Relaxed structures: Mo6InSe8

Biaxial strain was applied to Mo6InSe8 in the (0001) plane. Positive strain is tensile. Indices refer to the conventional cell of the ordered crystal (R-3). The atoms and the rest of the lattice relaxed, so that the only stress is the imposed one.

Mo6InSe8 (R-3), -1% biaxial strain in the (0001) plane, relaxed in PBEsol (VASP):
{"group": "R-3", "cell": {"a": 9.336, "c": 11.997}, "sites": [["In", "3a", 0, 0, 0], ["Mo", "18f", 0.0153, 0.172, 0.4056], ["Se", "6c", 0, 0, 0.2416], ["Se", "18f", 0.0024, 0.6335, 0.7518]]}

Mo6InSe8 (R-3), +1% biaxial strain in the (0001) plane, relaxed in PBEsol (VASP):
{"group": "R-3", "cell": {"a": 9.525, "c": 11.849}, "sites": [["In", "3a", 0, 0, 0], ["Mo", "18f", 0.0152, 0.1695, 0.4053], ["Se", "6c", 0, 0, 0.2397], ["Se", "18f", 0.0035, 0.3714, 0.2505]]}

Mo6InSe8 (R-3), +2% biaxial strain in the (0001) plane, relaxed in PBEsol (VASP) (doubtful):
{"group": "R-3", "cell": {"a": 9.619, "c": 11.773}, "sites": [["In", "3a", 0, 0, 0], ["Mo", "18f", 0.0153, 0.847, 0.4052], ["Se", "6c", 0, 0, 0.2387], ["Se", "18f", 0.0062, 0.6322, 0.2519]]}

Mo6InSe8 (R-3), +2% biaxial strain in the (0001) plane, other dimensions held, relaxed in PBEsol (VASP):
{"group": "R-3", "cell": {"a": 9.619, "c": 11.921}, "sites": [["In", "3a", 0, 0, 0], ["Mo", "18f", 0.0141, 0.1674, 0.4063], ["Se", "6c", 0, 0, 0.2412], ["Se", "18f", 0.0071, 0.3724, 0.251]]}
